Relaxed structures: KLiSe

Biaxial strain was applied to KLiSe in the (110) plane. Positive strain is tensile. The atoms and the rest of the lattice relaxed, so that the only stress is the imposed one.

KLiSe (P4/nmm), relaxed in AM05 (VASP):
{"group": "P4/nmm", "origin": 2, "cell": {"a": 4.492, "c": 7.25}, "sites": [["K", "2c", 0.25, 0.25, 0.3372], ["Li", "2a", 0.25, 0.75, 0], ["Se", "2c", 0.25, 0.25, 0.8081]]}

KLiSe (P4/nmm), -0.75% biaxial strain in the (110) plane, relaxed in PBEsol (GPAW):
{"group": "Cmme", "cell": {"a": 6.257, "b": 6.328, "c": 7.133}, "sites": [["K", "4g", 0, 0.25, 0.6606], ["Li", "4a", 0.25, 0, 0], ["Se", "4g", 0, 0.25, 0.1948]]}

KLiSe (P4/nmm), +0.75% biaxial strain in the (110) plane, relaxed in PBEsol (GPAW):
{"group": "Cmme", "cell": {"a": 6.281, "b": 6.352, "c": 7.241}, "sites": [["K", "4g", 0, 0.25, 0.3389], ["Li", "4a", 0.25, 0, 0], ["Se", "4g", 0, 0.25, 0.8057]]}

KLiSe (P4/nmm), +0.75% biaxial strain in the (110) plane, relaxed in AM05 (VASP):
{"group": "Cmme", "cell": {"a": 6.33, "b": 6.4, "c": 7.305}, "sites": [["K", "4g", 0, 0.25, 0.3367], ["Li", "4a", 0.25, 0, 0], ["Se", "4g", 0, 0.25, 0.8084]]}

KLiSe (P4/nmm), +1.5% biaxial strain in the (110) plane, relaxed in PBEsol (GPAW):
{"group": "Cmme", "cell": {"a": 6.259, "b": 6.399, "c": 7.295}, "sites": [["K", "4g", 0, 0.25, 0.3385], ["Li", "4a", 0.25, 0, 0], ["Se", "4g", 0, 0.25, 0.8061]]}

KLiSe (P4/nmm), +1.5% biaxial strain in the (110) plane, relaxed in AM05 (VASP):
{"group": "Cmme", "cell": {"a": 6.309, "b": 6.448, "c": 7.36}, "sites": [["K", "4g", 0, 0.25, 0.3361], ["Li", "4a", 0.25, 0, 0], ["Se", "4g", 0, 0.25, 0.8089]]}

KLiSe (P4/nmm), +1.5% biaxial strain in the (110) plane, other dimensions held, relaxed in PBEsol (GPAW):
{"group": "Cmme", "cell": {"a": 6.304, "b": 6.399, "c": 7.295}, "sites": [["K", "4g", 0, 0.25, 0.338], ["Li", "4a", 0.25, 0, 0], ["Se", "4g", 0, 0.25, 0.8065]]}

KLiSe (P4/nmm), +1.5% biaxial strain in the (110) plane, other dimensions held, relaxed in AM05 (VASP):
{"group": "Cmme", "cell": {"a": 6.353, "b": 6.448, "c": 7.36}, "sites": [["K", "4g", 0, 0.25, 0.3355], ["Li", "4a", 0.25, 0, 0], ["Se", "4g", 0, 0.25, 0.8093]]}
